Crystal record: TiV (R-3m)

TiV was modelled from TiTa (P-6m2; itself made from Ti by substitution) by replacing Ta by V, then relaxing it anew from the CuPt type structure.

Method
PBE: plane-wave DFT (VASP), gave the structure
PET-MAD-S 1.6: machine-learned potential, relaxed for itself

Computing times, on virtual CPUs of a shared server
Method | k-points | Work | Runs | Total CPU time
PBE (VASP) | 13×13×13 to 16×16×16 | 4 cells of 2 atoms, relaxed | 16 | 22 min
This crystal was computed as one of a series. A total includes any relaxation, mostly from another method's geometry, and further runs for band edges, spin states, other properties or references, whose cells and meshes can differ.

A machine-learned potential finds that this structure, once disturbed, distorts and gains at least 84 meV per atom. The Fermi velocity is from interpolated bands, which at times puts it 10 to 20% too low. The density of states is a broadened average over interpolated bands, and can be 20% or more from the value at the Fermi level itself.

Structure
Trigonal, R-3m (No. 166, hexagonal axes), with a = 2.803 Å, c = 13.652 Å
Ti 3a (0, 0, 0)
V 3b (0, 0, 1/2)

Properties
Property | Method and value
Formation energy (eV/atom) | PBE gives 0.195, PET-MAD-S 1.6 gives 0.197
Volume per atom (Å³) | PBE gives 15.48, PET-MAD-S 1.6 gives 15.47
Density of states at E_F (states/eV per atom) | PBE gives 1.73
Mean Fermi velocity (10⁵ m/s) | PBE gives 3.3

It has no band gap in PBE, and the states at the Fermi level are mainly V d and Ti d.

Experiment
A sample of this composition has been made, with a cell that fits Im-3m (Stern et al., 1981).

Stability
At 0 K, PET-MAD-S 1.6 finds it unstable against strain. In PBE another structure, of space group Cmmm, lies 76 meV/atom lower.